Relaxed structures: Cd3HgS2Se2

In Cd3HgS2Se2, every Hg atom was replaced by Zn or Pb. Each began in the structure of Cd3HgS2Se2, and the atoms and the lattice relaxed within its symmetry.

Cd3ZnS2Se2 (Pm), relaxed in PBE (VASP):
{"group": "Pm", "cell": {"a": 6.904, "b": 4.184, "c": 7.28, "beta": 90.05}, "sites": [["Cd", "1a", 0.509, 0, 0.6656], ["Cd", "1a", 0.9828, 0, 0.3256], ["Cd", "1b", 0.9887, 0.5, 0.8423], ["S", "1a", 0.611, 0, 0.3161], ["S", "1b", 0.6174, 0.5, 0.8519], ["Se", "1a", 0.122, 0, 0.6635], ["Se", "1b", 0.1498, 0.5, 0.1702], ["Zn", "1b", 0.5113, 0.5, 0.1648]]}

Cd3PbS2Se2 (Pm), held on the lattice of Cd3HgS2Se2, relaxed in PBE (VASP):
{"group": "Pm", "cell": {"a": 7.027, "b": 4.308, "c": 7.447, "beta": 90.0}, "sites": [["Cd", "1a", 0.5106, 0, 0.3356], ["Cd", "1a", 0.9875, 0, 0.6454], ["Cd", "1b", 0.9944, 0.5, 0.1658], ["Pb", "1b", 0.5055, 0.5, 0.8483], ["S", "1a", 0.6292, 0, 0.6525], ["S", "1b", 0.6398, 0.5, 0.2078], ["Se", "1a", 0.1357, 0, 0.3209], ["Se", "1b", 0.0893, 0.5, 0.8237]]}
